Au2MgSiO4 (C2/m)

Au2MgSiO4 was modelled from Cu2ZnSiO4 (C2/m; itself made from CuInO2 by substitution) by replacing Zn by Mg, then replacing Cu by Au.

The geometry is from r2SCAN (our DFT code, 500 eV cutoff) under symmetry constraints. Single-point runs followed with the hybrid HSE06 (our DFT code). Values from PBEsol (our DFT code) follow a separate relaxation.

Computing times, on virtual CPUs of a shared AMD EPYC server
Method | k-points | One run
r2SCAN (our DFT code) | 9×9×5 | 54 s on 1 CPU
PBEsol (our DFT code) | 9×9×5 | 59 s on 1 CPU
r2SCAN+D3(BJ) (our DFT code) | 9×9×5 | 36 s on 1 CPU
TM (VASP) | 9×9×5 | not given
Hartree-Fock (our DFT code) | 5×5×3 | 74 s on 1 CPU
HSE06 (our DFT code) | 5×5×3 | 41 s on 1 CPU
One run is the wall time to compute the 8-atom cell from scratch, at fixed geometry with those k-points, plus any analysis of its bands, orbitals and charges, which differs between methods.

The crystal is monoclinic (C2/m). Its primitive cell in fractional coordinates:
a, b, c = 6.268, 6.268, 5.168 Å; α, β, γ = 96.59°, 96.59°, 26.62°
O 0.0788 0.0788 0.1601
O 0.9212 0.9212 0.8399
O 0.5745 0.5745 0.7308
O 0.4255 0.4255 0.2692
Si 0.5 0.5 0
Au 0.7469 0.7469 0.757
Au 0.2531 0.2531 0.243
Mg 0 0 0.5

Mg has 6 O at 2.02 to 2.10 Å; Si has 6 O at 1.75 to 1.87 Å.

At 0 K, r2SCAN finds no imaginary vibration at the zone centre.

Band gap (eV): r2SCAN gives 0.51, HSE06 gives 1.20, PBEsol gives 0.20
Formation energy (eV/atom): r2SCAN gives −1.789, PBEsol gives −1.690
Volume per atom (Å³): r2SCAN gives 11.29, PBEsol gives 11.23
Bulk modulus (GPa): PBEsol gives 172
Harmonic-mean electron mass (m_e): r2SCAN gives 0.337
Harmonic-mean hole mass (m_e): r2SCAN gives 0.47

In r2SCAN the gap is indirect; the valence edge is mainly Au d and O p. Hartree-Fock typically makes a semiconductor's gap 5.9 eV too wide. Hartree-Fock in our DFT code disagrees on the band gap, giving 8.06 eV.